Relaxed structures: CaC2

The crystal structure of CaC2 was changed from R-3m to C2/c or C2/m. The composition was held, and the atoms and the lattice relaxed within each structure's symmetry.

CaC2 (R-3m), unstable to distortion according to a learned potential, relaxed in r2SCAN (VASP):
{"group": "R-3m", "cell": {"a": 3.87, "c": 11.798}, "sites": [["C", "6c", 0, 0, 0.4471], ["Ca", "3a", 0, 0, 0]]}

CaC2 (R-3m), unstable to distortion according to a learned potential, relaxed in PBEsol (VASP):
{"group": "R-3m", "cell": {"a": 3.828, "c": 11.701}, "sites": [["C", "6c", 0, 0, 0.4464], ["Ca", "3a", 0, 0, 0]]}

CaC2 (R-3m), unstable to distortion according to a learned potential, relaxed in LDA (CP2K):
{"group": "R-3m", "cell": {"a": 3.77, "c": 11.534}, "sites": [["C", "6c", 0, 0, 0.4459], ["Ca", "3a", 0, 0, 0]]}

CaC2 (C2/m), relaxed in r2SCAN (VASP):
{"group": "C2/m", "cell": {"a": 7.183, "b": 3.831, "c": 7.407, "beta": 107.05}, "sites": [["C", "4i", 0.0483, 0.5, 0.942], ["C", "4i", 0.0793, 0, 0.5641], ["Ca", "4i", 0.2031, 0, 0.2465]]}
